Relaxed structures: MgTl2ZnF6

In MgTl2ZnF6, a fraction x of the Tl atoms was replaced by In. Every composition used one cell of 10 atoms with 2 of these sites, and the atoms and the lattice relaxed.

MgTl2ZnF6 (Fm-3m), relaxed in AM05+U (VASP):
{"group": "Fm-3m", "cell": {"a": 8.15}, "sites": [["F", "24e", 0, 0, 0.2517], ["Mg", "4a", 0, 0, 0], ["Tl", "8c", 0.25, 0.25, 0.25], ["Zn", "4b", 0, 0, 0.5]]}

MgTl2ZnF6 (Fm-3m), relaxed in vdW-DF2 (VASP):
{"group": "Fm-3m", "cell": {"a": 8.428}, "sites": [["F", "24e", 0, 0, 0.2457], ["Mg", "4a", 0, 0, 0], ["Tl", "8c", 0.25, 0.25, 0.25], ["Zn", "4b", 0, 0, 0.5]]}

MgTl2ZnF6 (Fm-3m), relaxed in MS2 (GPAW):
{"group": "Fm-3m", "cell": {"a": 8.198}, "sites": [["F", "24e", 0, 0, 0.2476], ["Mg", "4a", 0, 0, 0], ["Tl", "8c", 0.25, 0.25, 0.25], ["Zn", "4b", 0, 0, 0.5]]}

MgTl2ZnF6 (Fm-3m), relaxed in HISS+SOC (our DFT code):
{"group": "Fm-3m", "cell": {"a": 8.221}, "sites": [["F", "24e", 0, 0, 0.2478], ["Mg", "4a", 0, 0, 0], ["Tl", "8c", 0.25, 0.25, 0.25], ["Zn", "4b", 0, 0, 0.5]]}

MgTl2ZnF6 (Fm-3m), relaxed in LDA (CP2K):
{"group": "Fm-3m", "cell": {"a": 8.095}, "sites": [["F", "24e", 0, 0, 0.2485], ["Mg", "4a", 0, 0, 0], ["Tl", "8c", 0.25, 0.25, 0.25], ["Zn", "4b", 0, 0, 0.5]]}

MgTlInZnF6 (F-43m), relaxed in PBEsol (Quantum ESPRESSO):
{"group": "F-43m", "cell": {"a": 8.178}, "sites": [["F", "24f", 0, 0, 0.2477], ["In", "4d", 0.25, 0.25, 0.75], ["Mg", "4a", 0, 0, 0], ["Tl", "4c", 0.25, 0.25, 0.25], ["Zn", "4b", 0, 0, 0.5]]}

MgTlInZnF6 (F-43m), relaxed in r2SCAN (our DFT code):
{"group": "F-43m", "cell": {"a": 8.194}, "sites": [["F", "24f", 0, 0, 0.2476], ["In", "4d", 0.25, 0.25, 0.75], ["Mg", "4a", 0, 0, 0], ["Tl", "4c", 0.25, 0.25, 0.25], ["Zn", "4b", 0, 0, 0.5]]}

MgTlInZnF6 (F-43m), relaxed in AM05+U (VASP):
{"group": "F-43m", "cell": {"a": 8.139}, "sites": [["F", "24f", 0, 0, 0.2517], ["In", "4d", 0.25, 0.25, 0.75], ["Mg", "4a", 0, 0, 0], ["Tl", "4c", 0.25, 0.25, 0.25], ["Zn", "4b", 0, 0, 0.5]]}

MgTlInZnF6 (F-43m), relaxed in vdW-DF2 (VASP):
{"group": "F-43m", "cell": {"a": 8.42}, "sites": [["F", "24f", 0, 0, 0.2457], ["In", "4d", 0.25, 0.25, 0.75], ["Mg", "4a", 0, 0, 0], ["Tl", "4c", 0.25, 0.25, 0.25], ["Zn", "4b", 0, 0, 0.5]]}

MgTlInZnF6 (F-43m), relaxed in MS2 (GPAW):
{"group": "F-43m", "cell": {"a": 8.192}, "sites": [["F", "24f", 0, 0, 0.2476], ["In", "4d", 0.25, 0.25, 0.75], ["Mg", "4a", 0, 0, 0], ["Tl", "4c", 0.25, 0.25, 0.25], ["Zn", "4b", 0, 0, 0.5]]}

MgTlInZnF6 (F-43m), relaxed in HISS+SOC (our DFT code):
{"group": "F-43m", "cell": {"a": 8.217}, "sites": [["F", "24f", 0, 0, 0.2477], ["In", "4d", 0.25, 0.25, 0.75], ["Mg", "4a", 0, 0, 0], ["Tl", "4c", 0.25, 0.25, 0.25], ["Zn", "4b", 0, 0, 0.5]]}

MgTlInZnF6 (F-43m), relaxed in LDA (CP2K):
{"group": "F-43m", "cell": {"a": 8.086}, "sites": [["F", "24f", 0, 0, 0.2484], ["In", "4d", 0.25, 0.25, 0.75], ["Mg", "4a", 0, 0, 0], ["Tl", "4c", 0.25, 0.25, 0.25], ["Zn", "4b", 0, 0, 0.5]]}

MgIn2ZnF6 (Fm-3m), relaxed in AM05+U (VASP):
{"group": "Fm-3m", "cell": {"a": 8.128}, "sites": [["F", "24e", 0, 0, 0.2516], ["In", "8c", 0.25, 0.25, 0.25], ["Mg", "4a", 0, 0, 0], ["Zn", "4b", 0, 0, 0.5]]}

MgIn2ZnF6 (Fm-3m), relaxed in vdW-DF2 (VASP):
{"group": "Fm-3m", "cell": {"a": 8.413}, "sites": [["F", "24e", 0, 0, 0.2456], ["In", "8c", 0.25, 0.25, 0.25], ["Mg", "4a", 0, 0, 0], ["Zn", "4b", 0, 0, 0.5]]}

MgIn2ZnF6 (Fm-3m), relaxed in MS2 (GPAW):
{"group": "Fm-3m", "cell": {"a": 8.187}, "sites": [["F", "24e", 0, 0, 0.2475], ["In", "8c", 0.25, 0.25, 0.25], ["Mg", "4a", 0, 0, 0], ["Zn", "4b", 0, 0, 0.5]]}

MgIn2ZnF6 (Fm-3m), relaxed in HISS+SOC (our DFT code):
{"group": "Fm-3m", "cell": {"a": 8.214}, "sites": [["F", "24e", 0, 0, 0.2477], ["In", "8c", 0.25, 0.25, 0.25], ["Mg", "4a", 0, 0, 0], ["Zn", "4b", 0, 0, 0.5]]}

MgIn2ZnF6 (Fm-3m), relaxed in LDA (CP2K):
{"group": "Fm-3m", "cell": {"a": 8.077}, "sites": [["F", "24e", 0, 0, 0.2484], ["In", "8c", 0.25, 0.25, 0.25], ["Mg", "4a", 0, 0, 0], ["Zn", "4b", 0, 0, 0.5]]}
